Relaxed structures: NbTe4

In NbTe4, every Nb atom was replaced by Sb or Ta. Each began in the structure of NbTe4, and the atoms and the lattice relaxed within its symmetry.

SbTe4 (P4/mcc), unstable to distortion according to a learned potential, relaxed in PBEsol (VASP):
{"group": "P4/mcc", "cell": {"a": 6.362, "c": 7.672}, "sites": [["Sb", "2a", 0, 0, 0.25], ["Te", "8m", 0.1768, 0.3604, 0.5]]}

SbTe4 (P4/mcc), held on the lattice of NbTe4, relaxed in PBEsol (VASP):
{"group": "P4/mcc", "cell": {"a": 6.481, "c": 6.793}, "sites": [["Sb", "2a", 0, 0, 0.25], ["Te", "8m", 0.1795, 0.3743, 0.5]]}
